Relaxed structures: CsLaSi4

In CsLaSi4, a fraction x of the Cs atoms was replaced by Rb. Every composition used one cell of 12 atoms with 2 of these sites, and the atoms and the lattice relaxed.

CsLaSi4 (C2221), relaxed in LDA (CP2K):
{"group": "C222_1", "cell": {"a": 9.224, "b": 9.596, "c": 6.365}, "sites": [["Cs", "4b", 0, 0.3892, 0.75], ["La", "4a", 0.1388, 0, 0.5], ["Si", "8c", 0.1283, 0.2743, 0.2253], ["Si", "8c", 0.1899, 0.1186, 0.9536]]}

CsRbLa2Si8 (C2), relaxed in LDA (CP2K):
{"group": "C2", "cell": {"a": 9.191, "b": 9.457, "c": 6.382, "beta": 90.18}, "sites": [["Cs", "2a", 0, 0.6134, 0], ["La", "4c", 0.1354, 0.0006, 0.2488], ["Rb", "2b", 0, 0.3862, 0.5], ["Si", "4c", 0.1275, 0.2798, 0.9663], ["Si", "4c", 0.1283, 0.7207, 0.5271], ["Si", "4c", 0.1915, 0.1196, 0.7003], ["Si", "4c", 0.1947, 0.8796, 0.7941]]}

RbLaSi4 (C2221), relaxed in LDA (CP2K):
{"group": "C222_1", "cell": {"a": 9.157, "b": 9.317, "c": 6.382}, "sites": [["La", "4a", 0.1332, 0, 0.5], ["Rb", "4b", 0, 0.3832, 0.75], ["Si", "8c", 0.1273, 0.2854, 0.2146], ["Si", "8c", 0.1949, 0.1215, 0.9526]]}
